Relaxed structures: In4Ga2P5As

One point defect at a time was put into In4Ga2P5As: In vacancy (site 2 of 4); Ga-on-In antisite (site 2 of 4). The perfect cell has 24 atoms. Its lattice was held, and the atoms relaxed.

In4Ga2P5As (Pm), relaxed in r2SCAN:
{"group": "Pm", "cell": {"a": 5.795, "b": 4.082, "c": 12.295, "beta": 90.06}, "sites": [["As", "1b", 0.7357, 0.5, 0.0111], ["Ga", "1b", 0.4987, 0.5, 0.1769], ["Ga", "1b", 0.4998, 0.5, 0.4953], ["In", "1a", 0.0127, 0, 0.0072], ["In", "1a", 0.9974, 0, 0.6578], ["In", "1a", 0.9993, 0, 0.3345], ["In", "1b", 0.4965, 0.5, 0.8281], ["P", "1a", 0.2381, 0, 0.8304], ["P", "1a", 0.2753, 0, 0.4971], ["P", "1a", 0.2762, 0, 0.1728], ["P", "1b", 0.7337, 0.5, 0.3357], ["P", "1b", 0.7365, 0.5, 0.653]]}

In4Ga2P5As (Pm), relaxed in PBEsol:
{"group": "Pm", "cell": {"a": 5.767, "b": 4.067, "c": 12.25, "beta": 90.06}, "sites": [["As", "1b", 0.7356, 0.5, 0.0109], ["Ga", "1b", 0.4983, 0.5, 0.1771], ["Ga", "1b", 0.4993, 0.5, 0.4953], ["In", "1a", 0.0132, 0, 0.0071], ["In", "1a", 0.9974, 0, 0.6578], ["In", "1a", 0.9991, 0, 0.3345], ["In", "1b", 0.4966, 0.5, 0.8278], ["P", "1a", 0.2383, 0, 0.8303], ["P", "1a", 0.2752, 0, 0.4971], ["P", "1a", 0.276, 0, 0.173], ["P", "1b", 0.7342, 0.5, 0.3358], ["P", "1b", 0.7367, 0.5, 0.6531]]}

A neutral In vacancy (site 2 of 4) in In4Ga2P5As (Pm), 24-atom cell, spin-polarized, relaxed in r2SCAN:
23
Lattice="-5.7951 4.0816 0.0031 5.7951 4.0816 -0.0031 0.0066 -4.0816 -12.2947" pbc="T T T"
P -1.302 0 -10.434
In -2.84 2.033 -10.17
In 2.955 2.049 -10.173
P 4.476 0 -9.974
In -0.018 0 -8.148
P 1.581 2.003 -7.952
P -4.215 2.078 -7.949
In 0.096 4.082 -7.685
P -1.601 0 -6.103
Ga -2.94 2.031 -5.901
Ga 2.855 2.051 -5.904
P -1.617 4.082 -5.394
In 0.06 0 -4.108
P -4.463 1.831 -4.122
P 1.332 2.251 -4.125
P -1.593 4.082 -2.901
Ga -2.915 2.037 -2.376
Ga 2.88 2.045 -2.379
P 4.193 4.082 -2.122
In 0.049 4.082 -0.476
As 1.601 1.979 -0.218
As 1.601 6.184 -0.218
In 5.677 4.082 -0.005

A neutral In vacancy (site 2 of 4) in In4Ga2P5As (Pm), 24-atom cell, spin-polarized, relaxed in PBEsol:
23
Lattice="-5.7666 4.0674 0.0029 5.7666 4.0674 -0.0029 0.0062 -4.0674 -12.25" pbc="T T T"
P -1.289 0 -10.401
In -2.833 2.023 -10.127
In 2.934 2.044 -10.13
P 4.457 0 -9.933
In -0.025 0 -8.117
P 1.573 1.994 -7.918
P -4.193 2.073 -7.915
In 0.087 4.067 -7.641
P -1.592 0 -6.073
Ga -2.923 2.029 -5.866
Ga 2.843 2.038 -5.869
P -1.584 4.067 -5.367
In 0.081 0 -4.093
P 1.293 2.281 -4.109
P 1.293 5.854 -4.109
P -1.552 4.067 -2.905
Ga -2.894 2.038 -2.384
Ga 2.873 2.03 -2.387
P 4.174 4.067 -2.12
In 0.027 4.067 -0.5
As 1.601 1.97 -0.222
As 1.601 6.165 -0.222
In 5.634 4.067 -0.003

A neutral Ga-on-In antisite (site 2 of 4) in In4Ga2P5As (Pm), 24-atom cell, relaxed in r2SCAN:
24
Lattice="-5.7951 4.0816 0.0031 5.7951 4.0816 -0.0031 0.0066 -4.0816 -12.2947" pbc="T T T"
P -1.355 0 -10.253
P 4.438 0 -10.17
In -2.862 2.039 -10.179
In 2.933 2.042 -10.182
In 0.021 0 -8.106
P -4.247 2.047 -8.012
P 1.548 2.035 -8.015
In 0.024 4.082 -8.019
P -1.59 0 -6.115
Ga -2.9 2.031 -6.045
Ga 2.895 2.05 -6.048
P -1.546 4.082 -5.978
In 0.006 0 -4.112
P -4.346 1.943 -4.123
P 1.449 2.139 -4.127
Ga -0.015 4.082 -4.115
P -1.552 4.082 -2.259
Ga -2.895 2.032 -2.215
Ga 2.9 2.05 -2.218
P 4.199 4.082 -2.122
As 1.549 2.034 -0.152
In -0.067 4.082 -0.162
As 1.549 6.129 -0.152
In 5.724 4.082 -0.072

A neutral Ga-on-In antisite (site 2 of 4) in In4Ga2P5As (Pm), 24-atom cell, relaxed in PBEsol:
24
Lattice="-5.7666 4.0674 0.0029 5.7666 4.0674 -0.0029 0.0062 -4.0674 -12.25" pbc="T T T"
P -1.35 0 -10.215
P 4.414 0 -10.131
In -2.85 2.032 -10.138
In 2.917 2.035 -10.141
In 0.021 0 -8.078
P -4.228 2.039 -7.983
P 1.539 2.028 -7.986
In 0.024 4.067 -7.989
P -1.581 0 -6.093
Ga -2.883 2.027 -6.023
Ga 2.884 2.041 -6.026
P -1.539 4.067 -5.957
In 0.007 0 -4.098
P -4.326 1.937 -4.11
P 1.44 2.13 -4.113
Ga -0.012 4.067 -4.101
P -1.544 4.067 -2.253
Ga -2.878 2.027 -2.21
Ga 2.889 2.041 -2.213
P 4.179 4.067 -2.115
In -0.07 4.067 -0.162
As 1.542 2.028 -0.149
In 5.692 4.067 -0.069
As 1.542 6.107 -0.149
